Relaxed structures: Pb3CdTe4

Films of Pb3CdTe4 with (11-20) faces were cut to different thicknesses. Each has the bulk's composition, and bare surfaces. Indices refer to the conventional cell of the ordered crystal (R-3m). The in-plane lattice was held at the bulk's, and all atoms relaxed.

The (11-20) surface of Pb3CdTe4 (R-3m), 4.5 Å film, relaxed in r2SCAN:
16
Lattice="15.0371 0.007 0 -1.3748 7.7436 0 0 0 15.2406" pbc="T T F"
Te 12.998 1.514 6.324
Te 0.665 6.237 6.324
Te 8.896 3.068 6.524
Te 4.766 4.683 6.524
Pb 7.519 0.004 6.688
Pb 3.347 1.75 6.758
Pb 10.315 6.001 6.758
Cd -0.687 3.872 7.519
Cd 0 0 7.722
Pb 11.002 2.129 8.482
Pb 2.66 5.622 8.482
Pb 6.831 3.875 8.553
Te 5.453 0.811 8.717
Te 8.209 6.94 8.717
Te 1.352 2.365 8.917
Te 12.31 5.386 8.917

The (11-20) surface of Pb3CdTe4 (R-3m), 4.5 Å film, relaxed in HSE06:
16
Lattice="14.996 0.0046 0 -1.3723 7.7296 0 0 0 15.2406" pbc="T T F"
Te 12.956 1.5 6.331
Te 0.668 6.234 6.331
Te 8.871 3.056 6.514
Te 4.753 4.678 6.514
Pb 7.498 0.002 6.706
Pb 3.347 1.748 6.764
Pb 10.276 5.986 6.764
Cd -0.686 3.865 7.513
Cd 0 0 7.727
Pb 10.962 2.122 8.476
Pb 6.812 3.867 8.535
Pb 2.661 5.613 8.476
Te 5.439 0.814 8.726
Te 8.185 6.921 8.726
Te 1.354 2.369 8.91
Te 12.27 5.365 8.91

The (11-20) surface of Pb3CdTe4 (R-3m), 6.7 Å film, relaxed in r2SCAN:
24
Lattice="15.0371 0.007 0 -1.3748 7.7436 0 0 0 17.4811" pbc="T T F"
Te 8.86 2.838 6.433
Te 4.803 4.912 6.433
Te 13.401 1.359 6.536
Pb 3.611 2.246 6.459
Pb 10.052 5.505 6.459
Te 0.262 6.392 6.536
Pb 7.519 0.004 6.675
Cd -0.687 3.872 6.847
Cd 0 0 8.741
Te 5.399 0.914 8.741
Pb 11.288 2.048 8.741
Te 1.669 2.626 8.741
Pb 6.831 3.875 8.741
Te 11.994 5.125 8.741
Pb 2.374 5.703 8.741
Te 8.264 6.837 8.741
Cd -0.687 3.872 10.634
Pb 7.519 0.004 10.806
Te 13.401 1.359 10.945
Te 0.262 6.392 10.945
Pb 3.611 2.246 11.022
Te 8.86 2.838 11.048
Te 4.803 4.912 11.048
Pb 10.052 5.505 11.022

The (11-20) surface of Pb3CdTe4 (R-3m), 6.7 Å film, relaxed in HSE06:
24
Lattice="14.996 0.0046 0 -1.3723 7.7296 0 0 0 17.4811" pbc="T T F"
Te 8.832 2.826 6.436
Te 4.792 4.908 6.436
Te 13.366 1.351 6.544
Pb 3.61 2.251 6.463
Pb 10.014 5.484 6.463
Te 0.257 6.383 6.544
Pb 7.498 0.002 6.692
Cd -0.686 3.865 6.819
Cd 0 0 8.741
Te 5.381 0.911 8.741
Pb 11.261 2.046 8.741
Te 1.68 2.614 8.741
Pb 6.812 3.867 8.741
Te 11.943 5.12 8.741
Pb 2.362 5.688 8.741
Te 8.243 6.823 8.741
Cd -0.686 3.865 10.662
Pb 7.498 0.002 10.789
Te 13.366 1.351 10.937
Te 0.257 6.383 10.937
Pb 3.61 2.251 11.018
Te 8.832 2.826 11.045
Te 4.792 4.908 11.045
Pb 10.014 5.484 11.018

The (11-20) surface of Pb3CdTe4 (R-3m), 9.0 Å film, relaxed in r2SCAN:
32
Lattice="15.0371 0.007 0 -1.3748 7.7436 0 0 0 19.7217" pbc="T T F"
Te 13.07 1.513 6.093
Te 0.592 6.238 6.093
Te 8.898 3.033 6.239
Te 4.764 4.717 6.239
Pb 7.519 0.004 6.543
Pb 3.422 1.886 6.543
Pb 10.241 5.865 6.543
Cd -0.687 3.872 7.138
Cd 0 0 7.469
Pb 11.051 2.144 8.303
Pb 6.831 3.875 8.317
Pb 2.612 5.606 8.303
Te 5.443 0.838 8.569
Te 8.219 6.913 8.569
Te 1.367 2.447 8.668
Te 12.295 5.304 8.668
Te 12.983 1.432 11.053
Te 0.68 6.318 11.053
Te 8.907 3.041 11.153
Te 4.756 4.71 11.153
Pb 7.519 0.004 11.405
Pb 3.299 1.734 11.418
Pb 10.363 6.016 11.418
Cd -0.687 3.872 12.253
Cd 0 0 12.584
Pb 10.928 1.993 13.179
Pb 6.831 3.875 13.179
Pb 2.734 5.758 13.179
Te 5.451 0.845 13.482
Te 8.211 6.905 13.482
Te 1.279 2.366 13.629
Te 12.383 5.385 13.629

The (11-20) surface of Pb3CdTe4 (R-3m), 9.0 Å film, relaxed in HSE06:
32
Lattice="14.996 0.0046 0 -1.3723 7.7296 0 0 0 19.7217" pbc="T T F"
Te 13.014 1.509 6.074
Te 0.61 6.225 6.074
Te 8.872 3.021 6.252
Te 4.751 4.713 6.252
Pb 3.427 1.878 6.535
Pb 10.197 5.856 6.535
Pb 7.498 0.002 6.558
Cd -0.686 3.865 7.108
Cd 0 0 7.415
Pb 11.022 2.141 8.3
Pb 6.812 3.867 8.323
Pb 2.602 5.593 8.3
Te 5.426 0.836 8.571
Te 1.366 2.434 8.635
Te 12.258 5.3 8.635
Te 8.197 6.899 8.571
Te 12.944 1.435 11.087
Te 0.68 6.299 11.087
Te 8.884 3.034 11.15
Te 4.74 4.7 11.15
Pb 7.498 0.002 11.398
Pb 3.288 1.728 11.421
Pb 10.335 6.006 11.421
Cd -0.686 3.865 12.306
Cd 0 0 12.613
Pb 10.883 1.991 13.187
Pb 6.812 3.867 13.164
Pb 2.741 5.743 13.187
Te 5.438 0.849 13.47
Te 8.186 6.885 13.47
Te 1.296 2.361 13.647
Te 12.328 5.374 13.647

The (11-20) surface of Pb3CdTe4 (R-3m), 11.2 Å film, relaxed in r2SCAN:
40
Lattice="15.0371 0.007 0 -1.3748 7.7436 0 0 0 21.9623" pbc="T T F"
Te 8.971 2.934 6.313
Te 4.691 4.816 6.313
Pb 7.519 0.004 6.402
Te 13.303 1.374 6.43
Te 0.359 6.377 6.43
Pb 3.478 2.086 6.486
Pb 10.184 5.665 6.486
Cd -0.687 3.872 6.974
Cd 0 0 8.367
Te 5.507 0.868 8.489
Pb 11.131 2.057 8.544
Pb 6.831 3.875 8.472
Pb 2.531 5.694 8.544
Te 8.155 6.883 8.489
Te 1.514 2.637 8.732
Te 12.149 5.114 8.732
Pb 7.519 0.004 10.981
Te 13.332 1.288 10.981
Pb 3.548 2.101 10.981
Te 8.836 2.897 10.981
Cd -0.687 3.872 10.981
Te 4.827 4.854 10.981
Pb 10.114 5.649 10.981
Te 0.33 6.462 10.981
Te 1.514 2.637 13.23
Te 12.149 5.114 13.23
Pb 11.131 2.057 13.419
Pb 2.531 5.694 13.419
Te 5.507 0.868 13.473
Pb 6.831 3.875 13.491
Te 8.155 6.883 13.473
Cd 0 0 13.595
Cd -0.687 3.872 14.988
Te 13.303 1.374 15.532
Pb 3.478 2.086 15.476
Pb 10.184 5.665 15.476
Te 0.359 6.377 15.532
Pb 7.519 0.004 15.561
Te 8.971 2.934 15.649
Te 4.691 4.816 15.649
